Relaxed structures: MnCu2Zn6

Films of MnCu2Zn6 with (010) faces were cut to different thicknesses. Each has the bulk's composition, and bare surfaces. Indices refer to the conventional cell of the ordered crystal (C2/m). The in-plane lattice was held at the bulk's, and all atoms relaxed.

The (010) surface of MnCu2Zn6 (C2/m), 3.8 Å film, spin-polarized, not the ground state, relaxed in PBEsol:
18
Lattice="10.7552 0.0673 0 -1.3867 5.7644 0 0 0 14.889" pbc="T T F"
Zn 4.071 0.339 6.358
Zn 7.316 2.323 6.418
Zn 2.053 3.509 6.418
Zn 5.297 5.493 6.358
Zn 1.467 0.927 6.495
Mn 4.684 2.916 6.469
Zn 7.901 4.905 6.495
Cu 9.767 1.692 6.786
Cu -0.398 4.139 6.786
Cu 5.673 1.291 8.103
Cu 3.696 4.541 8.103
Mn 0 0 8.42
Zn 3.217 1.989 8.394
Zn 6.151 3.843 8.394
Zn 8.124 0.66 8.471
Zn 0.613 2.577 8.531
Zn 8.755 3.254 8.531
Zn 1.245 5.172 8.471

The (010) surface of MnCu2Zn6 (C2/m), 3.8 Å film, spin-polarized, not the ground state, relaxed in r2SCAN:
18
Lattice="10.9568 0.18 0 -1.3525 5.7989 0 0 0 14.889" pbc="T T F"
Mn 4.802 2.989 6.26
Zn 4.149 0.345 6.368
Zn 5.456 5.634 6.368
Zn 7.533 2.42 6.484
Zn 2.072 3.559 6.484
Zn 1.488 0.943 6.567
Zn 8.116 5.036 6.567
Cu 10 1.777 6.854
Cu -0.396 4.202 6.854
Cu 5.759 1.393 8.035
Cu 3.846 4.586 8.035
Zn 3.314 2.046 8.322
Zn 6.29 3.933 8.322
Zn 8.226 0.75 8.405
Zn 1.378 5.229 8.405
Zn 0.653 2.645 8.521
Zn 8.951 3.334 8.521
Mn 0 0 8.629

The (010) surface of MnCu2Zn6 (C2/m), 5.7 Å film, spin-polarized, not the ground state, relaxed in PBEsol:
27
Lattice="10.7552 0.0673 0 -1.3867 5.7644 0 0 0 16.778" pbc="T T F"
Zn 4.142 0.329 6.541
Zn 1.516 0.938 6.478
Zn 7.263 2.291 6.469
Mn 4.684 2.916 6.504
Zn 2.105 3.54 6.469
Zn 7.852 4.894 6.478
Zn 5.227 5.502 6.541
Cu 9.776 1.671 6.651
Cu -0.407 4.161 6.651
Mn 0 0 8.389
Zn 8.22 0.717 8.389
Cu 5.707 1.355 8.389
Zn 3.165 1.938 8.389
Zn 0.566 2.557 8.389
Zn 8.802 3.275 8.389
Zn 6.204 3.893 8.389
Cu 3.661 4.476 8.389
Zn 1.148 5.114 8.389
Cu 9.776 1.671 10.127
Cu -0.407 4.161 10.127
Zn 4.142 0.329 10.237
Zn 5.227 5.502 10.237
Zn 1.516 0.938 10.301
Zn 7.263 2.291 10.309
Mn 4.684 2.916 10.274
Zn 2.105 3.54 10.309
Zn 7.852 4.894 10.301

The (010) surface of MnCu2Zn6 (C2/m), 5.7 Å film, spin-polarized, not the ground state, relaxed in r2SCAN:
27
Lattice="10.9568 0.18 0 -1.3525 5.7989 0 0 0 16.778" pbc="T T F"
Mn 4.802 2.989 6.443
Zn 1.574 0.982 6.484
Zn 7.457 2.392 6.5
Zn 2.147 3.587 6.5
Zn 8.031 4.997 6.484
Zn 4.23 0.331 6.58
Zn 5.375 5.648 6.58
Cu 9.984 1.775 6.657
Cu -0.38 4.203 6.657
Mn 0 0 8.389
Zn 8.376 0.806 8.389
Cu 5.822 1.457 8.389
Zn 3.243 1.978 8.389
Zn 0.592 2.6 8.389
Zn 9.012 3.379 8.389
Zn 6.361 4.001 8.389
Cu 3.783 4.522 8.389
Zn 1.228 5.173 8.389
Cu 9.984 1.775 10.121
Cu -0.38 4.203 10.121
Zn 4.23 0.331 10.198
Zn 5.375 5.648 10.198
Zn 1.574 0.982 10.294
Zn 7.457 2.392 10.278
Mn 4.802 2.989 10.335
Zn 2.147 3.587 10.278
Zn 8.031 4.997 10.294

The (010) surface of MnCu2Zn6 (C2/m), 7.6 Å film, spin-polarized, not the ground state, relaxed in PBEsol:
36
Lattice="10.7552 0.0673 0 -1.3867 5.7644 0 0 0 18.6671" pbc="T T F"
Zn 4.145 0.341 6.511
Zn 1.545 0.971 6.493
Zn 7.233 2.268 6.477
Mn 4.684 2.916 6.485
Zn 2.136 3.564 6.477
Zn 7.823 4.861 6.493
Zn 5.224 5.49 6.511
Cu 9.767 1.661 6.66
Cu -0.399 4.171 6.66
Mn 0 0 8.358
Zn 8.221 0.711 8.41
Cu 5.679 1.336 8.395
Zn 3.18 1.97 8.412
Zn 0.54 2.566 8.42
Zn 8.828 3.266 8.42
Zn 6.188 3.861 8.412
Cu 3.69 4.496 8.395
Zn 1.147 5.121 8.41
Zn 4.144 0.35 10.247
Zn 5.225 5.482 10.247
Zn 1.504 0.946 10.255
Cu 9.761 1.647 10.272
Zn 7.218 2.272 10.257
Mn 4.684 2.916 10.309
Zn 2.15 3.559 10.257
Cu -0.392 4.184 10.272
Zn 7.865 4.886 10.255
Cu 5.672 1.322 12.007
Cu 3.696 4.509 12.007
Mn 0 0 12.182
Zn 8.207 0.715 12.19
Zn 3.139 1.945 12.174
Zn 0.54 2.574 12.156
Zn 8.829 3.257 12.156
Zn 6.23 3.886 12.174
Zn 1.162 5.116 12.19

The (010) surface of MnCu2Zn6 (C2/m), 7.6 Å film, spin-polarized, not the ground state, relaxed in r2SCAN:
36
Lattice="10.9568 0.18 0 -1.3525 5.7989 0 0 0 18.6671" pbc="T T F"
Mn 4.802 2.989 6.415
Zn 4.224 0.343 6.546
Zn 1.592 1.003 6.516
Zn 7.435 2.368 6.522
Zn 2.169 3.611 6.522
Zn 8.013 4.976 6.516
Zn 5.38 5.635 6.546
Cu 9.981 1.77 6.681
Cu -0.376 4.209 6.681
Mn 0 0 8.394
Zn 8.376 0.798 8.423
Cu 5.797 1.418 8.39
Zn 3.245 1.997 8.397
Zn 0.569 2.615 8.435
Zn 9.035 3.364 8.435
Zn 6.36 3.982 8.397
Cu 3.807 4.561 8.39
Zn 1.228 5.181 8.423
Zn 4.233 0.375 10.232
Zn 7.383 2.372 10.244
Zn 2.221 3.607 10.244
Zn 5.372 5.604 10.232
Zn 1.557 0.993 10.27
Cu 9.961 1.752 10.277
Mn 4.802 2.989 10.274
Cu -0.357 4.227 10.277
Zn 8.047 4.986 10.27
Cu 5.778 1.4 11.986
Cu 3.826 4.579 11.986
Zn 8.324 0.801 12.145
Zn 0.578 2.646 12.121
Zn 9.026 3.333 12.121
Zn 1.28 5.178 12.145
Zn 3.21 1.987 12.152
Zn 6.394 3.992 12.152
Mn 0 0 12.252
